Cubic Ru4AlSn3 from first principles

This crystal was derived from RuAl (Pm-3m) by replacing 75% of the Al by Sn in an ordered pattern.

How was it computed?
The geometry is from r2SCAN (VASP, 450 eV cutoff) under symmetry constraints. Values from PBEsol (VASP) follow a separate relaxation.

Computing times, on virtual CPUs of a shared Intel Xeon server
Method | k-points | One run
r2SCAN (VASP) | 9×9×9 | 2.8 min on 1 CPU
PBEsol (VASP) | 9×9×9 | 71 s on 1 CPU
rMS-RPBEl (VASP) | 9×9×9 | 3.3 min on 1 CPU
SCAN (VASP) | 9×9×9 | 3.8 min on 1 CPU
One run is the wall time to compute the 8-atom cell from scratch, at fixed geometry with those k-points, plus any analysis of its bands, orbitals and charges, which differs between methods.

The thermal expansion is from quasi-harmonic theory to first order, for the perfect crystal. Against 74 measured crystals, r2SCAN's mean coefficient was typically 10% off, and one time in ten 30% or more. PBEsol's was no worse, at 9% and 21%. The phonons were computed in supercells, with k-meshes of their own and a smearing of 0.3 eV. The learned potential's expansion is only a rough guide: typically 10% off PBEsol's, and at times a third or more. A metal's electrons add a small part, which the learned potential leaves out. The heat capacity is that of harmonic phonons and any free electrons at the static lattice, with the work of expansion. Against 65 measured crystals, the heat capacity in r2SCAN or PBEsol was typically 1.5% off, and one time in ten 5% or more.

Where are the atoms?
Cubic, Im-3m (No. 229), with a = 6.305 Å
Sn 6b (0, 0, 1/2)
Al 2a (0, 0, 0)
Ru 8c (1/4, 1/4, 1/4)

What is known of its stability?
At 0 K, r2SCAN finds no imaginary vibration at the zone centre. Its r2SCAN energy of mixing from RuAl and RuSn in the Pm-3m structure is −6 meV/atom.

What does the calculation predict?
Property | Method and value
Formation energy (eV/atom) | r2SCAN gives −0.233, PBEsol gives −0.245
Volume per atom (Å³) | r2SCAN gives 15.66, PBEsol gives 15.49
Mean linear thermal expansion coefficient at 300 K (10⁻⁶/K) | r2SCAN gives 9.22, PBEsol gives 9.16
Heat capacity at constant pressure at 300 K (J/(K·mol of atoms)) | r2SCAN gives 24.0, PBEsol gives 24.1

It has no band gap in r2SCAN, and the states at the Fermi level are mainly Ru d.